Relaxed structures: InGaSe2

One point defect at a time was put into strained InGaSe2: Se vacancy (next to 3 In); In interstitial. The perfect cell has 28 atoms. Its lattice was held, and the atoms relaxed.

InGaSe2 (R3m), under -1.6% of biaxial strain in the (0001) plane (on the ordered crystal's own axes), relaxed in PBE+D3(BJ) (VASP):
{"group": "R3m", "cell": {"a": 3.834, "c": 24.635}, "sites": [["Ga", "3a", 0, 0, 0.8882], ["In", "3a", 0, 0, 0.9946], ["Se", "3a", 0, 0, 0.1747], ["Se", "3a", 0, 0, 0.3848]]}

A neutral Se vacancy (next to 3 In) in InGaSe2 (R3m), under -1.6% of biaxial strain in the (0001) plane (on the ordered crystal's own axes), 28-atom cell, relaxed in PBE+D3(BJ) (VASP):
{"group": "R3", "cell": {"a": 10.143, "c": 24.635}, "sites": [["Ga", "3a", 0, 0, 0.6827], ["Ga", "9b", 0.0449, 0.8135, 0.3506], ["Ga", "9b", 0.1445, 0.4272, 0.682], ["In", "3a", 0, 0, 0.5763], ["In", "9b", 0.0365, 0.8394, 0.2434], ["In", "9b", 0.1494, 0.4223, 0.5754], ["Se", "3a", 0, 0, 0.4022], ["Se", "9b", 0.0499, 0.8129, 0.0625], ["Se", "9b", 0.0623, 0.8095, 0.8541], ["Se", "9b", 0.1432, 0.4282, 0.3957], ["Se", "9b", 0.146, 0.4158, 0.1883]]}

A neutral In interstitial in InGaSe2 (R3m), under -1.6% of biaxial strain in the (0001) plane (on the ordered crystal's own axes), 28-atom cell, relaxed in PBE+D3(BJ) (VASP):
{"group": "R3", "cell": {"a": 10.143, "c": 24.635}, "sites": [["Ga", "3a", 0, 0, 0.2415], ["Ga", "9b", 0.0392, 0.8144, 0.9232], ["Ga", "9b", 0.149, 0.437, 0.2558], ["In", "3a", 0, 0, 0.1362], ["In", "3a", 0, 0, 0.3696], ["In", "9b", 0.0638, 0.8363, 0.8179], ["In", "9b", 0.139, 0.4259, 0.1511], ["Se", "3a", 0, 0, 0.7515], ["Se", "3a", 0, 0, 0.976], ["Se", "9b", 0.0475, 0.8087, 0.6368], ["Se", "9b", 0.0484, 0.7952, 0.4315], ["Se", "9b", 0.1321, 0.4199, 0.7541], ["Se", "9b", 0.1439, 0.4299, 0.9603]]}
